Relaxed structures from a DFT study of interstitial O in AlP (F-43m)

They can include metastable forms, forms that only their symmetry keeps from distorting, and reference structures, such as a clean host or a free molecule. Many lattices were held, and may come from another functional.

A supercell with the defect (32 Al, 1 O and 32 P atoms, charge -2), relaxed in r2SCAN:
65
Lattice="0 10.945 0 -10.945 0 0 0 0 10.945" pbc="T T T"
Al -2.784 2.752 0.017
Al -5.511 5.44 0.033
Al -0.016 5.519 0.017
Al -8.199 8.167 0.017
Al -2.705 8.246 0.033
Al -5.432 10.935 0.017
P -6.924 4.027 1.294
P -1.293 9.658 1.294
P -4.109 1.37 1.405
P -1.376 4.109 1.376
P -9.581 6.842 1.405
P -4.109 6.842 1.366
P -6.842 9.576 1.376
P -9.581 1.37 1.521
Al -5.511 2.767 2.706
Al -8.184 5.44 2.705
Al -2.747 5.482 2.747
Al -5.469 8.205 2.747
Al -0.032 8.246 2.706
Al -2.705 10.919 2.706
Al -0.016 2.752 2.785
Al -8.199 10.935 2.785
P -6.813 1.37 4.11
P -1.404 1.37 4.11
P -9.581 4.138 4.11
P -4.109 4.099 4.11
P -6.853 6.842 4.11
P -1.365 6.842 4.11
P -9.581 9.547 4.11
P -4.109 9.586 4.11
Al -8.199 2.752 5.433
Al -0.016 10.935 5.433
Al -2.705 2.767 5.512
Al -0.032 5.44 5.512
Al -5.469 5.482 5.47
Al -8.184 8.246 5.512
Al -2.747 8.205 5.47
Al -5.511 10.919 5.512
P -9.581 1.37 6.698
P -4.109 1.37 6.814
P -6.842 4.109 6.843
P -9.581 6.842 6.814
P -1.376 9.576 6.843
P -1.293 4.027 6.925
P -4.109 6.842 6.853
P -6.924 9.658 6.925
Al -5.432 2.752 8.2
Al -2.705 5.44 8.184
Al -8.199 5.519 8.2
Al -5.511 8.246 8.185
Al -0.016 8.167 8.2
Al -2.784 10.935 8.2
Al -8.449 0.239 8.45
Al -10.712 2.502 8.45
O -9.581 1.37 9.582
P -6.697 1.37 9.582
P -1.52 1.37 9.582
P -4.109 4.138 9.582
P -9.581 4.254 9.582
P -6.813 6.842 9.582
P -1.404 6.842 9.582
P -9.581 9.431 9.582
P -4.109 9.547 9.582
Al -10.712 0.239 10.713
Al -8.449 2.502 10.712

A supercell with the defect (108 Al, 1 O and 108 P atoms, charge -2), relaxed in r2SCAN:
217
Lattice="0 16.4175 0 -16.4175 0 0 0 0 16.4175" pbc="T T T"
Al -5.47 0.001 0.001
Al -8.213 2.737 0.001
Al -2.781 2.75 0.014
Al -10.993 5.426 0.03
Al -5.479 5.48 -0.001
Al -0.014 5.517 0.014
Al -13.682 8.206 0.001
Al -8.216 8.203 0.006
Al -2.744 8.215 -0.001
Al -10.939 10.94 -0.001
Al -0.001 10.949 0.001
Al -5.467 10.953 0.005
Al -13.669 13.638 0.014
Al -8.204 13.675 -0.001
Al -2.69 13.729 0.029
Al -10.902 16.406 0.014
P -12.404 4.015 1.281
P -1.278 15.141 1.278
P -9.564 1.373 1.391
P -4.119 1.365 1.39
P -6.842 4.108 1.373
P -1.37 4.106 1.37
P -9.591 6.828 1.363
P -4.108 6.844 1.372
P -15.046 6.855 1.391
P -12.312 9.577 1.373
P -6.842 9.578 1.37
P -1.372 9.578 1.372
P -15.055 12.3 1.39
P -9.575 12.311 1.373
P -4.092 12.327 1.362
P -12.313 15.049 1.37
P -6.841 15.047 1.372
P -15.05 1.369 1.522
Al -8.204 0.003 2.744
Al -5.479 2.734 2.744
Al -10.992 2.765 2.691
Al -13.654 5.427 2.691
Al -8.22 5.471 2.736
Al -2.734 5.47 2.735
Al -16.416 8.215 2.744
Al -10.948 8.199 2.736
Al -5.474 8.21 2.739
Al -13.685 10.94 2.744
Al -8.209 10.945 2.739
Al -2.735 10.957 2.735
Al -10.949 13.685 2.735
Al -5.463 13.684 2.735
Al -0.028 13.729 2.69
Al -2.69 16.391 2.69
Al -0.013 2.75 2.781
Al -13.669 16.406 2.781
P -12.293 1.373 4.12
P -6.842 1.369 4.116
P -1.39 1.365 4.12
P -15.046 4.126 4.12
P -9.591 4.098 4.093
P -4.108 4.108 4.109
P -12.321 6.828 4.093
P -6.845 6.841 4.105
P -1.372 6.844 4.109
P -15.051 9.578 4.116
P -9.579 9.575 4.105
P -4.105 9.581 4.105
P -12.311 12.311 4.109
P -6.839 12.315 4.105
P -1.362 12.327 4.092
P -15.055 15.029 4.12
P -9.575 15.047 4.109
P -4.092 15.057 4.092
Al -10.939 0.003 5.48
Al -0.001 0.001 5.47
Al -13.682 2.737 5.471
Al -8.216 2.741 5.468
Al -2.744 2.734 5.479
Al -10.948 5.471 5.464
Al -5.474 5.475 5.475
Al 0.002 5.48 5.479
Al -13.679 8.203 5.468
Al -8.211 8.209 5.473
Al -2.739 8.21 5.474
Al -10.945 10.945 5.475
Al -5.473 10.947 5.473
Al -0.005 10.953 5.467
Al -13.685 13.675 5.479
Al -8.209 13.681 5.474
Al -2.735 13.684 5.463
Al -5.467 16.414 5.467
P -15.051 1.369 6.842
P -9.568 1.369 6.842
P -4.116 1.369 6.842
P -12.312 4.108 6.842
P -6.842 4.106 6.842
P -1.372 4.108 6.842
P -9.579 6.84 6.839
P -4.105 6.841 6.845
P -15.051 6.852 6.842
P -12.314 9.577 6.842
P -6.842 9.578 6.842
P -1.37 9.578 6.842
P -15.051 12.303 6.842
P -9.579 12.314 6.845
P -4.105 12.315 6.839
P -12.312 15.047 6.843
P -6.842 15.049 6.842
P -1.372 15.047 6.841
Al -13.682 0.001 8.213
Al -2.744 0.003 8.204
Al -10.94 2.734 8.205
Al -5.467 2.741 8.217
Al -0.001 2.737 8.213
Al -13.685 5.479 8.205
Al -8.21 5.474 8.21
Al -2.736 5.471 8.221
Al -10.945 8.21 8.21
Al -5.473 8.209 8.211
Al -0.005 8.203 8.217
Al -8.211 10.946 8.211
Al -2.739 10.945 8.209
Al -13.679 10.952 8.217
Al -10.948 13.684 8.221
Al -5.474 13.681 8.209
Al 0.002 13.675 8.204
Al -8.216 16.414 8.217
P -12.294 1.364 9.565
P -6.842 1.369 9.568
P -1.39 1.373 9.564
P -15.055 4.125 9.565
P -9.576 4.108 9.576
P -4.093 4.098 9.591
P -12.312 6.843 9.576
P -6.839 6.84 9.579
P -1.363 6.828 9.591
P -15.051 9.577 9.568
P -9.579 9.58 9.579
P -4.105 9.575 9.579
P -12.321 12.326 9.591
P -6.845 12.314 9.579
P -1.372 12.311 9.576
P -15.046 15.029 9.564
P -4.108 15.047 9.576
P -9.591 15.057 9.591
Al -5.479 0.003 10.94
Al -13.67 2.749 10.903
Al -8.205 2.734 10.94
Al -10.95 5.47 10.95
Al -5.463 5.471 10.948
Al -13.686 8.215 10.94
Al -8.21 8.21 10.945
Al -2.736 8.199 10.948
Al -5.474 10.945 10.945
Al 0.002 10.94 10.94
Al -10.948 10.956 10.948
Al -8.22 13.684 10.948
Al -2.734 13.685 10.949
Al -0.014 16.406 10.902
Al -2.691 2.765 10.993
Al -0.03 5.426 10.993
Al -13.654 13.729 10.993
Al -10.993 16.389 10.993
P -15.051 1.368 12.163
P -9.565 1.364 12.294
P -4.12 1.373 12.293
P -12.314 4.105 12.314
P -6.842 4.108 12.312
P -9.576 6.843 12.312
P -4.093 6.828 12.321
P -15.055 6.855 12.294
P -12.312 9.577 12.312
P -6.842 9.577 12.314
P -1.372 9.577 12.312
P -15.046 12.3 12.293
P -9.591 12.326 12.321
P -4.108 12.311 12.312
P -6.842 15.047 12.312
P -1.37 15.049 12.314
P -1.28 4.015 12.404
P -12.404 15.139 12.405
Al -8.213 0.001 13.683
Al -10.903 2.749 13.67
Al -5.47 2.737 13.683
Al -2.691 5.427 13.654
Al -13.67 5.517 13.67
Al -8.205 5.479 13.686
Al -10.94 8.215 13.686
Al -5.467 8.203 13.679
Al -0.001 8.206 13.683
Al -13.682 10.949 13.683
Al -2.744 10.94 13.685
Al -8.216 10.952 13.679
Al -0.013 13.638 13.67
Al -10.993 13.729 13.655
Al -5.479 13.675 13.685
Al -2.781 16.406 13.67
Al -13.922 0.24 13.922
Al -16.18 2.498 13.922
P -4.12 4.126 15.046
P -1.39 6.855 15.046
P -12.293 12.3 15.046
P -9.564 15.029 15.046
O -15.05 1.37 15.051
P -12.163 1.368 15.051
P -6.842 1.369 15.051
P -1.521 1.369 15.051
P -9.565 4.125 15.055
P -15.051 4.257 15.051
P -12.294 6.855 15.056
P -6.842 6.852 15.051
P -15.051 9.577 15.051
P -9.568 9.577 15.051
P -4.116 9.578 15.051
P -6.842 12.303 15.051
P -1.39 12.3 15.055
P -15.051 14.898 15.051
P -4.119 15.029 15.055
Al -16.179 0.241 16.179
Al -13.921 2.498 16.18

A supercell with the defect (32 Al, 1 O and 32 P atoms, charge -2), relaxed in HSE06 with r2SCAN's correction to the forces for the k-mesh:
65
Lattice="0 10.9393 0 -10.9393 0 0 0 0 10.9393" pbc="T T T"
Al -2.783 2.751 0.017
Al -5.509 5.437 0.034
Al -0.017 5.517 0.018
Al -8.195 8.163 0.017
Al -2.703 8.243 0.034
Al -5.429 10.929 0.018
P -6.923 4.022 1.291
P -1.29 9.655 1.291
P -4.107 1.369 1.405
P -1.375 4.107 1.376
P -9.576 6.839 1.405
P -4.107 6.839 1.365
P -6.839 9.571 1.376
P -9.576 1.369 1.519
Al -5.509 2.767 2.704
Al -8.178 5.437 2.703
Al -2.745 5.479 2.746
Al -5.466 8.2 2.746
Al -0.033 8.243 2.704
Al -2.703 10.912 2.703
Al -0.017 2.751 2.784
Al -8.195 10.929 2.784
P -6.809 1.369 4.107
P -1.404 1.369 4.108
P -9.576 4.137 4.107
P -4.107 4.096 4.108
P -6.849 6.839 4.107
P -1.364 6.839 4.107
P -9.576 9.541 4.108
P -4.107 9.582 4.107
Al -8.195 2.751 5.429
Al -0.017 10.929 5.429
Al -2.703 2.767 5.509
Al -0.033 5.437 5.509
Al -5.466 5.479 5.467
Al -8.178 8.242 5.509
Al -2.745 8.2 5.467
Al -5.508 10.913 5.509
P -9.576 1.369 6.695
P -4.107 1.369 6.81
P -6.838 4.107 6.839
P -9.576 6.839 6.81
P -1.375 9.571 6.839
P -1.29 4.022 6.924
P -4.107 6.839 6.85
P -6.923 9.655 6.924
Al -5.429 2.751 8.196
Al -2.703 5.437 8.179
Al -8.195 5.517 8.196
Al -5.509 8.243 8.179
Al -0.017 8.163 8.196
Al -2.783 10.929 8.196
Al -8.443 0.238 8.444
Al -10.706 2.501 8.445
O -9.576 1.369 9.576
P -6.695 1.369 9.577
P -1.518 1.369 9.577
P -4.107 4.137 9.577
P -9.576 4.25 9.577
P -6.809 6.839 9.577
P -1.404 6.839 9.577
P -9.576 9.427 9.577
P -4.107 9.541 9.577
Al -10.707 0.238 10.708
Al -8.444 2.501 10.707

A supercell with the defect (32 Al, 1 O and 32 P atoms, charge -2), relaxed in PBEsol with r2SCAN's correction to the forces for the k-mesh:
65
Lattice="0 10.9427 0 -10.9427 0 0 0 0 10.9427" pbc="T T T"
Al -2.787 2.753 0.019
Al -5.513 5.436 0.038
Al -0.018 5.522 0.019
Al -8.196 8.162 0.019
Al -2.701 8.248 0.036
Al -5.427 10.931 0.019
P -6.936 4.013 1.283
P -1.278 9.671 1.278
P -4.108 1.37 1.409
P -1.375 4.109 1.376
P -9.579 6.841 1.409
P -4.107 6.842 1.363
P -6.841 9.574 1.376
P -9.579 1.37 1.524
Al -5.512 2.77 2.703
Al -8.179 5.437 2.703
Al -2.746 5.482 2.747
Al -5.467 8.203 2.747
Al -0.035 8.248 2.702
Al -2.701 10.913 2.702
Al -0.018 2.753 2.788
Al -8.196 10.931 2.788
P -6.808 1.369 4.109
P -1.408 1.37 4.109
P -9.58 4.141 4.109
P -4.108 4.097 4.109
P -6.852 6.841 4.109
P -1.363 6.841 4.108
P -9.579 9.541 4.109
P -4.107 9.586 4.108
Al -8.196 2.753 5.428
Al -0.018 10.931 5.428
Al -2.703 2.77 5.513
Al -0.037 5.436 5.513
Al -5.468 5.481 5.469
Al -8.179 8.246 5.513
Al -2.746 8.203 5.468
Al -5.512 10.912 5.513
P -9.58 1.369 6.694
P -4.108 1.369 6.809
P -6.841 4.108 6.842
P -9.58 6.84 6.809
P -1.375 9.574 6.841
P -1.282 4.013 6.937
P -4.108 6.841 6.853
P -6.936 9.666 6.936
Al -5.428 2.753 8.197
Al -2.703 5.437 8.179
Al -8.196 5.521 8.197
Al -5.512 8.246 8.18
Al -0.018 8.162 8.197
Al -2.787 10.931 8.197
Al -8.441 0.234 8.442
Al -10.714 2.507 8.443
O -9.578 1.37 9.578
P -6.693 1.369 9.58
P -1.523 1.37 9.58
P -4.108 4.141 9.58
P -9.58 4.256 9.581
P -6.808 6.84 9.58
P -1.408 6.841 9.58
P -9.579 9.426 9.58
P -4.108 9.541 9.58
Al -10.713 0.235 10.714
Al -8.442 2.506 10.715
